Relaxed structures: Zr5Te6

In Zr5Te6, one Zr atom in 15 (site 4 of 4) was replaced by Ti or Hf. All runs used one cell of 33 atoms, in which the atoms and the lattice relaxed.

Zr5Te6 (P-3m1), relaxed in r2SCAN (our DFT code):
{"group": "P-3m1", "cell": {"a": 11.818, "c": 7.15}, "sites": [["Te", "6i", 0.1071, 0.2142, 0.2879], ["Te", "6i", 0.1174, 0.5587, 0.2101], ["Te", "6i", 0.2239, 0.4479, 0.7535], ["Zr", "1a", 0, 0, 0], ["Zr", "2d", "1/3", "2/3", 0.4895], ["Zr", "6g", 0, 0.298, 0], ["Zr", "6h", 0, 0.3633, 0.5]]}

Zr5Te6 (P-3m1), relaxed in PBEsol (our DFT code):
{"group": "P-3m1", "cell": {"a": 11.616, "c": 7.058}, "sites": [["Te", "6i", 0.1062, 0.2123, 0.2912], ["Te", "6i", 0.118, 0.559, 0.2069], ["Te", "6i", 0.225, 0.45, 0.7564], ["Zr", "1a", 0, 0, 0], ["Zr", "2d", "1/3", "2/3", 0.4877], ["Zr", "6g", 0, 0.2981, 0], ["Zr", "6h", 0, 0.3621, 0.5]]}

Zr5Te6 (P-3m1), relaxed in SOGGA (VASP):
{"group": "P-3m1", "cell": {"a": 11.551, "c": 7.032}, "sites": [["Te", "6i", 0.1058, 0.2116, 0.293], ["Te", "6i", 0.1183, 0.5591, 0.205], ["Te", "6i", 0.2255, 0.4509, 0.7575], ["Zr", "1a", 0, 0, 0], ["Zr", "2d", "1/3", "2/3", 0.487], ["Zr", "6g", 0, 0.2975, 0], ["Zr", "6h", 0, 0.3621, 0.5]]}

Zr5Te6 (P-3m1), relaxed in r2SCAN+D3(BJ)-ATM (our DFT code):
{"group": "P-3m1", "cell": {"a": 11.756, "c": 7.115}, "sites": [["Te", "6i", 0.1068, 0.2137, 0.2893], ["Te", "6i", 0.1178, 0.5589, 0.2087], ["Te", "6i", 0.2243, 0.4486, 0.7544], ["Zr", "1a", 0, 0, 0], ["Zr", "2d", "1/3", "2/3", 0.4889], ["Zr", "6g", 0, 0.2978, 0], ["Zr", "6h", 0, 0.3632, 0.5]]}

Zr5Te6 (P-3m1), relaxed in HSE06 (our DFT code):
{"group": "P-3m1", "cell": {"a": 11.71, "c": 7.112}, "sites": [["Te", "6i", 0.1067, 0.2133, 0.2897], ["Te", "6i", 0.1174, 0.5587, 0.2086], ["Te", "6i", 0.2242, 0.4484, 0.7548], ["Zr", "1a", 0, 0, 0], ["Zr", "2d", "1/3", "2/3", 0.4896], ["Zr", "6g", 0, 0.2969, 0], ["Zr", "6h", 0, 0.3634, 0.5]]}

Ti substituting for Zr (site 4 of 4) in Zr5Te6 (P-3m1), 1 in 15, relaxed in r2SCAN (our DFT code):
33
Lattice="0 0.0022 7.1144 11.7822 0 0 5.8911 10.2506 0.003" pbc="T T T"
Zr 0.037 0 0
Zr 3.515 0 0
Zr 8.235 0 0
Zr 1.785 3.022 0.008
Zr 10.016 3.041 0.01
Te 9.865 5.729 1.484
Te 13.699 5.728 1.479
Te 11.734 9.05 1.554
Te 5.888 5.65 1.697
Te 3.944 2.244 1.844
Te 7.818 2.299 1.766
Te 15.781 9.158 2.045
Te 11.782 2.182 2.06
Te 7.824 9.154 2.079
Zr 7.978 6.494 3.545
Zr 11.795 6.758 3.483
Ti 4.326 0.001 3.557
Zr 7.49 0.001 3.557
Zr 5.903 3.495 3.634
Zr 9.676 3.74 3.565
Zr 13.869 3.759 3.572
Zr 3.785 6.513 3.553
Te 1.933 1.099 5.038
Te 9.89 1.095 5.073
Te 5.891 8.071 5.058
Te 9.835 8.008 5.273
Te 11.78 4.603 5.421
Te 13.709 7.954 5.351
Te 5.843 1.202 5.564
Te 3.974 4.523 5.633
Te 7.808 4.525 5.639
Zr 7.676 7.23 7.109
Zr 15.907 7.212 7.108

Ti substituting for Zr (site 4 of 4) in Zr5Te6 (P-3m1), 1 in 15, relaxed in PBEsol (our DFT code):
33
Lattice="0 0.0021 7.0224 11.5735 0 0 5.7868 10.0778 0.003" pbc="T T T"
Zr 0.034 0 0
Zr 3.455 0 0
Zr 8.09 0 0
Zr 1.747 2.977 0.005
Zr 9.847 2.989 0.008
Te 9.7 5.63 1.444
Te 13.446 5.633 1.434
Te 11.527 8.9 1.506
Te 7.656 2.268 1.711
Te 5.781 5.53 1.672
Te 3.888 2.212 1.794
Te 15.521 9.015 2.044
Te 11.576 2.125 2.058
Te 7.681 9.008 2.081
Zr 11.586 6.68 3.426
Ti 4.23 0.001 3.511
Zr 7.375 0.001 3.511
Zr 9.492 3.652 3.516
Zr 13.63 3.684 3.523
Zr 3.705 6.428 3.509
Zr 7.843 6.395 3.502
Zr 5.799 3.4 3.599
Te 1.894 1.072 4.944
Te 9.734 1.065 4.982
Te 5.789 7.955 4.968
Te 9.674 7.868 5.231
Te 13.443 7.812 5.314
Te 11.568 4.55 5.354
Te 5.74 1.18 5.519
Te 7.659 4.447 5.591
Te 3.913 4.45 5.581
Zr 7.534 7.103 7.021
Zr 15.634 7.091 7.017

Ti substituting for Zr (site 4 of 4) in Zr5Te6 (P-3m1), 1 in 15, relaxed in SOGGA (VASP):
33
Lattice="0 0.0017 6.9964 11.5077 0 0 5.7538 10.0256 0.0024" pbc="T T T"
Zr 0.033 0 0
Zr 3.431 0 0
Zr 8.052 0 0
Zr 1.733 2.957 0.004
Zr 9.795 2.967 0.008
Te 9.647 5.601 1.425
Te 13.366 5.605 1.415
Te 11.462 8.85 1.486
Te 7.605 2.26 1.698
Te 5.748 5.489 1.656
Te 3.87 2.202 1.781
Te 15.441 8.972 2.05
Te 11.511 2.104 2.063
Te 7.634 8.965 2.087
Zr 11.518 6.648 3.408
Ti 4.205 0.001 3.498
Zr 7.332 0.001 3.498
Zr 9.439 3.633 3.503
Zr 13.551 3.666 3.51
Zr 3.685 6.394 3.496
Zr 7.797 6.361 3.489
Zr 5.764 3.379 3.591
Te 1.88 1.063 4.912
Te 9.687 1.055 4.949
Te 5.757 7.923 4.936
Te 9.624 7.825 5.218
Te 11.502 4.538 5.343
Te 13.359 7.768 5.301
Te 5.708 1.177 5.513
Te 3.893 4.426 5.574
Te 7.612 4.422 5.583
Zr 7.487 7.07 6.995
Zr 15.549 7.06 6.991

Ti substituting for Zr (site 4 of 4) in Zr5Te6 (P-3m1), 1 in 15, relaxed in r2SCAN+D3(BJ)-ATM (our DFT code):
33
Lattice="0 0.0019 7.0804 11.7149 0 0 5.8575 10.1979 0.0026" pbc="T T T"
Zr 0.036 0 0
Zr 3.495 0 0
Zr 8.188 0 0
Zr 1.774 3.007 0.008
Zr 9.96 3.025 0.01
Te 9.812 5.703 1.468
Te 13.618 5.7 1.462
Te 11.667 8.999 1.536
Te 5.855 5.611 1.681
Te 3.926 2.235 1.83
Te 7.767 2.291 1.752
Te 15.695 9.112 2.044
Te 11.715 2.163 2.059
Te 7.777 9.109 2.078
Ti 4.297 0.001 3.54
Zr 7.448 0.001 3.54
Zr 9.623 3.72 3.547
Zr 3.766 6.48 3.536
Zr 7.93 6.462 3.529
Zr 11.727 6.725 3.463
Zr 5.869 3.475 3.62
Zr 13.787 3.738 3.554
Te 1.92 1.091 5.005
Te 9.838 1.088 5.039
Te 5.858 8.037 5.024
Te 13.624 7.909 5.331
Te 9.784 7.964 5.253
Te 11.712 4.588 5.402
Te 5.81 1.201 5.547
Te 3.955 4.497 5.615
Te 7.76 4.5 5.621
Zr 7.631 7.192 7.075
Zr 15.817 7.174 7.073

Ti substituting for Zr (site 4 of 4) in Zr5Te6 (P-3m1), 1 in 15, relaxed in HSE06 (our DFT code):
33
Lattice="0 -0.0019 7.0746 11.6695 0 0 5.8347 10.1734 -0.0029" pbc="T T T"
Zr 0.032 0 0
Zr 3.465 0 0
Zr 8.177 0 0
Zr 1.769 2.986 0.012
Zr 9.919 3 0.012
Te 9.762 5.69 1.459
Te 13.58 5.689 1.455
Te 11.617 8.965 1.531
Te 5.834 5.589 1.636
Te 3.904 2.232 1.845
Te 7.747 2.286 1.765
Te 15.636 9.086 2.047
Te 11.671 2.146 2.061
Te 7.744 9.082 2.075
Ti 4.292 -0.001 3.537
Zr 7.396 -0.001 3.537
Zr 9.624 3.728 3.546
Zr 3.789 6.443 3.526
Zr 7.863 6.428 3.517
Zr 11.684 6.652 3.46
Zr 5.85 3.519 3.612
Zr 13.698 3.743 3.554
Te 1.909 1.089 4.996
Te 9.801 1.085 5.025
Te 5.836 8.025 5.011
Te 9.739 7.94 5.227
Te 13.582 7.885 5.306
Te 11.668 4.582 5.435
Te 5.782 1.206 5.541
Te 3.927 4.482 5.613
Te 7.745 4.483 5.617
Zr 7.603 7.185 7.06
Zr 15.754 7.172 7.06

Hf substituting for Zr (site 4 of 4) in Zr5Te6 (P-3m1), 1 in 15, relaxed in r2SCAN (our DFT code):
33
Lattice="0 -0.0006 7.1463 11.802 0 0 5.901 10.2322 -0.0009" pbc="T T T"
Zr 0.029 0 0
Zr 3.505 0 0
Zr 8.28 0 0
Zr 10.043 3.043 0.005
Zr 7.667 7.195 0.002
Te 9.886 5.715 1.505
Te 13.715 5.722 1.484
Te 11.788 9.031 1.511
Te 5.892 5.642 1.74
Te 3.957 2.28 1.796
Te 7.835 2.289 1.76
Te 11.803 2.19 2.061
Te 7.813 9.13 2.079
Te 15.813 9.141 2.052
Zr 11.827 6.796 3.497
Hf 4.299 0 3.573
Zr 7.521 0 3.573
Zr 5.926 3.436 3.649
Zr 9.656 3.713 3.576
Zr 13.912 3.748 3.577
Zr 8.011 6.483 3.569
Zr 15.557 6.519 3.569
Te 1.912 1.101 5.066
Te 9.912 1.091 5.094
Te 5.902 8.042 5.085
Te 9.858 7.951 5.349
Te 11.793 4.589 5.406
Te 13.736 7.942 5.385
Te 5.887 1.201 5.634
Te 3.985 4.516 5.64
Te 7.814 4.51 5.661
Zr 1.766 3.036 7.144
Zr 15.944 7.188 7.141

Hf substituting for Zr (site 4 of 4) in Zr5Te6 (P-3m1), 1 in 15, relaxed in PBEsol (our DFT code):
33
Lattice="0 -0.0005 7.0599 11.5991 0 0 5.7996 10.0545 -0.0007" pbc="T T T"
Zr 0.016 0 0
Zr 3.455 0 0
Zr 8.135 0 0
Zr 9.868 2.994 0.003
Zr 7.535 7.062 0.001
Te 9.723 5.618 1.462
Te 13.474 5.623 1.452
Te 11.588 8.868 1.467
Te 3.909 2.251 1.743
Te 7.683 2.261 1.72
Te 5.795 5.524 1.705
Te 11.6 2.134 2.056
Te 7.66 8.983 2.069
Te 15.554 8.99 2.051
Zr 11.61 6.69 3.443
Hf 4.211 0 3.53
Zr 7.402 0 3.53
Zr 9.501 3.638 3.532
Zr 13.68 3.659 3.533
Zr 3.701 6.416 3.527
Zr 7.881 6.395 3.526
Zr 5.81 3.364 3.616
Te 1.861 1.071 4.99
Te 9.755 1.064 5.008
Te 5.801 7.92 5.003
Te 9.708 7.803 5.316
Te 13.482 7.793 5.34
Te 11.594 4.53 5.354
Te 5.788 1.186 5.592
Te 3.924 4.436 5.597
Te 7.674 4.431 5.607
Zr 1.735 2.992 7.059
Zr 15.668 7.06 7.056

Hf substituting for Zr (site 4 of 4) in Zr5Te6 (P-3m1), 1 in 15, relaxed in SOGGA (VASP):
33
Lattice="0 -0.0008 7.0301 11.5374 0 0 5.7687 10.0056 -0.0011" pbc="T T T"
Zr 0.014 0 0
Zr 3.427 0 0
Zr 8.103 0 0
Zr 9.822 2.973 0.002
Zr 7.489 7.034 0
Te 9.674 5.593 1.441
Te 13.399 5.597 1.433
Te 11.526 8.822 1.445
Te 3.894 2.244 1.728
Te 7.636 2.254 1.705
Te 5.765 5.485 1.69
Te 11.539 2.113 2.062
Te 7.612 8.942 2.074
Te 15.479 8.949 2.057
Zr 11.546 6.661 3.423
Hf 4.189 0 3.515
Zr 7.36 0 3.515
Zr 9.453 3.623 3.517
Zr 13.607 3.641 3.518
Zr 3.684 6.382 3.512
Zr 7.839 6.364 3.511
Zr 5.777 3.344 3.606
Te 1.843 1.062 4.955
Te 9.71 1.056 4.972
Te 5.77 7.891 4.967
Te 11.533 4.52 5.339
Te 9.663 7.761 5.301
Te 13.404 7.751 5.324
Te 5.757 1.183 5.584
Te 3.905 4.412 5.588
Te 7.631 4.408 5.596
Zr 1.72 2.971 7.029
Zr 15.591 7.032 7.027

Hf substituting for Zr (site 4 of 4) in Zr5Te6 (P-3m1), 1 in 15, relaxed in r2SCAN+D3(BJ)-ATM (our DFT code):
33
Lattice="0 -0.0006 7.1116 11.7419 0 0 5.871 10.1781 -0.0009" pbc="T T T"
Zr 0.027 0 0
Zr 3.491 0 0
Zr 8.236 0 0
Zr 9.99 3.027 0.005
Zr 7.629 7.156 0.001
Te 9.839 5.687 1.489
Te 13.642 5.694 1.47
Te 11.728 8.978 1.496
Te 7.79 2.281 1.748
Te 5.863 5.606 1.725
Te 3.944 2.272 1.781
Te 15.737 9.095 2.05
Te 11.743 2.173 2.059
Te 7.768 9.085 2.076
Zr 11.764 6.758 3.476
Hf 4.274 0 3.556
Zr 7.485 0 3.556
Zr 5.893 3.419 3.635
Zr 9.611 3.692 3.559
Zr 13.841 3.725 3.559
Zr 3.74 6.485 3.551
Zr 7.97 6.453 3.551
Te 1.897 1.092 5.035
Te 9.866 1.082 5.061
Te 5.872 8.004 5.052
Te 9.815 7.905 5.33
Te 11.734 4.572 5.386
Te 13.661 7.896 5.363
Te 5.857 1.2 5.615
Te 3.968 4.49 5.622
Te 7.771 4.484 5.641
Zr 1.758 3.021 7.109
Zr 15.861 7.15 7.106

Hf substituting for Zr (site 4 of 4) in Zr5Te6 (P-3m1), 1 in 15, relaxed in HSE06 (our DFT code):
33
Lattice="0 -0.0022 7.1091 11.701 0 0 5.8505 10.1386 -0.0031" pbc="T T T"
Zr 0.028 0 0
Zr 3.469 0 0
Zr 8.219 0 0
Zr 1.749 3.003 -0.001
Zr 9.957 3.006 0.007
Zr 7.6 7.136 -0.002
Te 9.795 5.664 1.491
Te 13.602 5.674 1.466
Te 11.693 8.943 1.493
Te 7.767 2.272 1.75
Te 5.84 5.58 1.705
Te 3.925 2.27 1.782
Te 15.688 9.061 2.048
Te 11.701 2.159 2.059
Te 7.736 9.048 2.073
Zr 7.923 6.416 3.547
Zr 3.737 6.456 3.547
Zr 11.729 6.713 3.478
Hf 4.258 -0.001 3.555
Zr 7.465 -0.001 3.555
Zr 5.879 3.424 3.628
Zr 9.587 3.68 3.559
Zr 13.773 3.721 3.559
Te 1.885 1.089 5.033
Te 5.851 7.977 5.047
Te 9.837 1.076 5.058
Te 9.775 7.866 5.324
Te 11.69 4.556 5.401
Te 13.617 7.864 5.356
Te 5.843 1.193 5.613
Te 3.945 4.472 5.615
Te 7.751 4.463 5.64
Zr 15.808 7.13 7.099
